NbVSe5 (Pnma)

NbVSe5 was modelled from NbVO5 (Pnma) by replacing O by Se.

How was it computed?
The geometry is from PBEsol (420 eV cutoff) under symmetry constraints. Values from the hybrid HSE06 and r2SCAN follow a separate relaxation.

Computing times, on virtual CPUs of a shared AMD EPYC server
Method | k-points | One run
PBEsol | 2×5×4 | 59 s on 4 CPUs
r2SCAN | 2×5×4 | 1.9 min on 4 CPUs
HISS | 2×5×4 | 2.2 min on 16 CPUs
HSE06 | 2×5×4 | 2.1 min on 16 CPUs
One run is the wall time to compute the 28-atom cell from scratch, at fixed geometry with those k-points, plus any analysis of its bands, orbitals and charges, which differs between methods.

An atom moved by 0.9 Å as the cell relaxed, so its bonds may not be those that it was built with. A machine-learned potential finds that this structure, once disturbed, distorts and gains at least 61 meV per atom. HSE06 tends to make a metal's bands too wide and its moments too large, so a GGA is often nearer to measurement. The density of states is a broadened average over interpolated bands, and can be 20% or more from the value at the Fermi level itself.

Where are the atoms?
Orthorhombic, Pnma (No. 62), with a = 14.598 Å, b = 7.133 Å, c = 8.500 Å
Se 4a (0, 0, 0), 4c (0.1863, 1/4, 0.971), 4c (0.3758, 1/4, 0.248), 8d (0.1059, 0.009, 0.368)
V 4c (0.1616, 3/4, 0.492)
Nb 4c (0.0505, 1/4, 0.181)

What is known of its stability?
At 0 K, PBEsol finds it unstable, with imaginary vibration at the zone centre (down to 66i cm⁻¹).

What does the calculation predict?
Method | Formation energy (eV/atom) | Volume per atom (Å³) | Density of states within 0.4 eV of E_F (states/eV per atom) | Highest phonon at Γ (cm⁻¹)
PBEsol | −0.268 | 31.61 | 0.45 | 381
HSE06 | −0.361 | 32.59 | 0.26 | n/a
r2SCAN | −0.421 | 32.84 | 0.39 | n/a

It has no band gap in PBEsol, and the states at the Fermi level are mainly Se p and Nb d. It has none in HSE06 either. The machine-learned potential PET-OMAD-S has no result, as it relaxes the crystal to another structure.